Crystal record: Ta2MoC2Si (I4mm)

This crystal was built from Ta2VC2Si (I4mm; itself made from TaC by substitution) by replacing V by Mo.

How was it computed?
r2SCAN: meta-GGA DFT (our DFT code), gave the structure
HSE06: hybrid DFT (our DFT code), relaxed for itself

Computing times, on virtual CPUs of a shared AMD EPYC server
Method | k-points | One run
r2SCAN (our DFT code) | 11×11×11 | 83 s on 1 CPU
r2SCAN+SOC (our DFT code) | 11×11×11 | 2.2 min on 1 CPU
MS0 (VASP) | 11×11×11 | not given
HSE06 (our DFT code) | 9×9×9 | 62 s on 6 CPUs
PBEsol+DMFT (w2dynamics) | 12×12×12 | not given
One run is the wall time to compute the 6-atom cell from scratch, at fixed geometry with those k-points, plus any analysis of its bands, orbitals and charges, which differs between methods. DMFT's k-points and times are for primitive cells, which can have fewer atoms, and one run covers its bands and all the iterations of its loop.

The formation energy's elemental references include diamond-cubic C. The plasma energy is the unscreened one, from the bands' slopes on the Fermi surface, which was sampled on a fine grid of its own, and not on the k-mesh. It is not the plasmon's energy, which is shifted by transitions between bands. Among metals that have been measured, Drude fits to optical data mostly come within 10% of such values for simple and noble metals. They are up to about 40% lower for transition metals and their compounds, and lower still for strongly correlated ones. The mean over directions is a root mean square, and can be far from the value in any one direction: here the values in the basal plane and along c differ by a factor of up to 3.6. Spin-orbit coupling can matter with Ta: in tests on metals with 5d elements, it lowered the plasma energy by 5% typically and 17% at most. The product ρλ of resistivity and mean free path follows from the Fermi surface alone, which was sampled on a fine grid of its own, and not on the k-mesh. It assumes one mean free path λ for all electrons, and gives neither ρ nor λ by itself. The smaller it is, the less resistivity a thin film's or wire's surfaces add. As a guide to real films it is rough: among metals that have been measured, fits to resistivity against thickness match it for some, and are larger for most, at times tenfold. The mean over directions is a harmonic one, and can be far from the value in any one direction: here the values in the basal plane and along c differ by a factor of up to 7.4. Spin-orbit coupling can matter with Ta: in tests on W and Pt, it raised ρλ by 10 to 25%. HSE06 tends to make a metal's bands too wide and its moments too large, so a GGA is often nearer to measurement.

Where are the atoms?
The crystal is tetragonal, I4mm (No. 107), with a = 3.043 Å, c = 17.410 Å. Its sites are C 2a (0, 0, 0.8515), 2a (0, 0, 0.4907); Si 2a (0, 0, 0.2103); Mo 2a (0, 0, 0.3592); Ta 2a (0, 0, 0.9774), 2a (0, 0, 0.6109).

What is known of its stability?
At 0 K, the machine-learned potential MACE-MPA-0 finds no imaginary vibration in a supercell of 24 atoms.

What does the calculation predict?
Method | Formation energy (eV/atom) | Volume per atom (Å³) | Drude plasma energy (mean over directions), in eV | Resistivity times mean free path, ρλ (mean over directions), in 10⁻¹⁶ Ω m²
r2SCAN | −0.189 | 13.43 | 4.15 | 13.2
HSE06 | −0.192 | 13.26 | n/a | n/a

It has no band gap in r2SCAN, and the states at the Fermi level are mainly Ta d and Mo d. It has none in HSE06 either. MS0 in the program VASP disagrees on the formation energy, giving 0.003 eV/atom. Dynamical mean-field theory (PBEsol+DMFT in w2dynamics; U = 3.2 eV and J = 0.53 eV on Mo d) describes the paramagnet at 600 K. Such results depend on U and J. The paramagnet is a Fermi liquid. It has a mass enhancement of 1.0 and no large unscreened d moment.